Crystal record: CaFe2C2 (Fddd)

The starting structure is a calculated one, made by putting other elements into a structure from the Materials Project or the Crystallography Open Database and relaxing it with the learned potential PET-OMat.

The geometry is from PBEsol (VASP, 520 eV cutoff) under symmetry constraints. Values from the machine-learned potential PET-OMat-S follow a separate relaxation.

Computing times, on virtual CPUs of a shared Intel Xeon server
Method | k-points | One run
PBEsol (VASP) | 7×7×7 | not given
r2SCAN (VASP) | 7×7×7 | not given
TM (VASP) | 7×7×7 | not given
HSE06 (VASP) | 6×6×6 | not given
PET-OMat-S | n/a | under 1 s on 1 CPU
PBEsol+DMFT (w2dynamics) | 8×8×8 | 9 min on 8 CPUs
One run is the wall time to compute the 10-atom cell from scratch, at fixed geometry with those k-points, plus any analysis of its bands, orbitals and charges, which differs between methods. HSE06 (VASP) takes its exact exchange from every second k-point along each axis. DMFT's k-points and times are for primitive cells, which can have fewer atoms, and one run covers its bands and all the iterations of its loop.

The properties listed below are for a state with no moment on Fe. The formation energy's elemental references include diamond-cubic C. The density of states is a broadened average over interpolated bands, and can be 20% or more from the value at the Fermi level itself.

The crystal is orthorhombic (Fddd). Its primitive cell in fractional coordinates:
a, b, c = 6.199, 5.416, 5.034 Å; α, β, γ = 72.66°, 56.51°, 50.82°
C 0.0697 0.4303 0.0697
C 0.1803 0.8197 0.1803
C 0.4303 0.0697 0.4303
C 0.8197 0.1803 0.8197
Ca 0.75 0.75 0.75
Ca 0.5 0.5 0.5
Fe 0.1184 0.1184 0.3816
Fe 0.1316 0.1316 0.8684
Fe 0.3816 0.3816 0.1184
Fe 0.8684 0.8684 0.1316

At 0 K, PET-OMat-S finds no imaginary vibration in a supercell of 80 atoms.

Formation energy (eV/atom): PBEsol gives −0.244, PET-OMat-S gives −0.172
Volume per atom (Å³): PBEsol gives 10.89, PET-OMat-S gives 11.24
Bulk modulus (GPa): PET-OMat-S gives 183
Density of states within 0.4 eV of E_F (states/eV per atom): PBEsol gives 0.36

It has no band gap in PBEsol, and the states at the Fermi level are mainly Fe d. Dynamical mean-field theory (PBEsol+DMFT in w2dynamics; U = 6.6 eV and J = 0.82 eV on Fe d) describes the paramagnet at 600 K. Such results depend on U and J. The paramagnet is a Fermi liquid. It has a mass enhancement of 1.2 and no large unscreened d moment.